Relaxed structures: ZrTiCoSi2

Films of ZrTiCoSi2 with (100) faces were cut to different thicknesses. Each has the bulk's composition, and bare surfaces. The in-plane lattice was held at the bulk's, and all atoms relaxed.

The (100) surface of ZrTiCoSi2 (I-4m2), 3.8 Å film, relaxed in PBEsol:
10
Lattice="3.7577 0 0 0 10.591 0 0 0 14.8788" pbc="T T F"
Ti 0 2.565 5.814
Si 1.879 0.877 5.863
Si 1.879 9.216 6.949
Zr 1.879 5.749 7.15
Co 1.879 2.776 7.309
Co 0 8.071 7.569
Zr 0 0.453 7.729
Si 0 3.921 7.93
Si 0 6.172 9.016
Ti 1.879 7.86 9.065

The (100) surface of ZrTiCoSi2 (I-4m2), 5.6 Å film, spin-polarized, relaxed in PBEsol:
15
Lattice="3.7577 0 0 0 10.591 0 0 0 16.7576" pbc="T T F"
Ti 0 2.78 6.147
Si 1.879 9.428 6.394
Si 1.879 1.197 6.555
Zr 1.879 5.123 6.788
Co 0 8.108 6.877
Zr 0 0.131 8.379
Co 1.879 2.614 8.379
Si 0 3.861 8.379
Si 0 6.291 8.379
Ti 1.879 7.967 8.379
Co 0 8.108 9.881
Zr 1.879 5.123 9.97
Si 1.879 1.197 10.203
Si 1.879 9.428 10.363
Ti 0 2.78 10.61

The (100) surface of ZrTiCoSi2 (I-4m2), 7.5 Å film, spin-polarized, relaxed in PBEsol:
20
Lattice="3.7577 0 0 0 10.591 0 0 0 18.6363" pbc="T T F"
Ti 0 2.813 6.178
Si 1.879 9.455 6.274
Si 1.879 1.204 6.53
Zr 1.879 5.187 6.834
Co 0 8.087 6.798
Ti 1.879 7.94 8.222
Zr 0 10.588 8.328
Co 1.879 2.635 8.378
Si 0 3.977 8.374
Si 0 6.365 8.493
Si 1.879 1.07 10.143
Zr 1.879 5.292 10.308
Co 0 7.931 10.259
Si 1.879 9.272 10.262
Ti 0 2.645 10.415
Co 1.879 2.791 11.839
Zr 0 10.483 11.803
Si 0 6.499 12.107
Si 0 4.159 12.363
Ti 1.879 8.108 12.459
